Relaxed structures: ZnS

A uniaxial stress strained ZnS along [0001]. Positive strain is tensile. The atoms and the rest of the lattice relaxed, so that the only stress is the imposed one.

ZnS (P63mc), -0.75% uniaxial strain along [0001], relaxed in PBE (GPAW):
{"group": "P6_3mc", "cell": {"a": 3.853, "c": 24.957}, "sites": [["S", "2a", 0, 0, 0.0939], ["S", "2b", "1/3", "2/3", 0.2188], ["S", "2b", "1/3", "2/3", 0.469], ["S", "2b", "1/3", "2/3", 0.8441], ["Zn", "2a", 0, 0, 0.4998], ["Zn", "2b", "1/3", "2/3", 0.1247], ["Zn", "2b", "1/3", "2/3", 0.3749], ["Zn", "2b", "1/3", "2/3", 0.7498]]}

ZnS (P63mc), +0.75% uniaxial strain along [0001], relaxed in PBE (GPAW):
{"group": "P6_3mc", "cell": {"a": 3.839, "c": 25.335}, "sites": [["S", "2a", 0, 0, 0.0935], ["S", "2b", "1/3", "2/3", 0.2184], ["S", "2b", "1/3", "2/3", 0.4686], ["S", "2b", "1/3", "2/3", 0.8437], ["Zn", "2a", 0, 0, 0.0002], ["Zn", "2b", "1/3", "2/3", 0.1252], ["Zn", "2b", "1/3", "2/3", 0.3753], ["Zn", "2b", "1/3", "2/3", 0.7502]]}

ZnS (P63mc), +1.5% uniaxial strain along [0001], other dimensions held, relaxed in PBE (GPAW):
{"group": "P6_3mc", "cell": {"a": 3.846, "c": 25.523}, "sites": [["S", "2a", 0, 0, 0.0934], ["S", "2b", "1/3", "2/3", 0.2184], ["S", "2b", "1/3", "2/3", 0.4685], ["S", "2b", "1/3", "2/3", 0.8436], ["Zn", "2a", 0, 0, 0.0003], ["Zn", "2b", "1/3", "2/3", 0.1253], ["Zn", "2b", "1/3", "2/3", 0.3754], ["Zn", "2b", "1/3", "2/3", 0.7503]]}
